Relaxed structures: V6HgGe

In V6HgGe, a fraction x of the Hg atoms was replaced by Cd. Every composition used one cell of 16 atoms with 2 of these sites, and the atoms and the lattice relaxed.

V6HgGe (Pm-3), relaxed in PBEsol (GPAW):
{"group": "Pm-3", "cell": {"a": 4.809}, "sites": [["Ge", "1b", 0.5, 0.5, 0.5], ["Hg", "1a", 0, 0, 0], ["V", "6g", 0, 0.2619, 0.5]]}

V6CdGe (Pm-3), relaxed in PBEsol (GPAW):
{"group": "Pm-3", "cell": {"a": 4.801}, "sites": [["Cd", "1a", 0, 0, 0], ["Ge", "1b", 0.5, 0.5, 0.5], ["V", "6g", 0, 0.2621, 0.5]]}
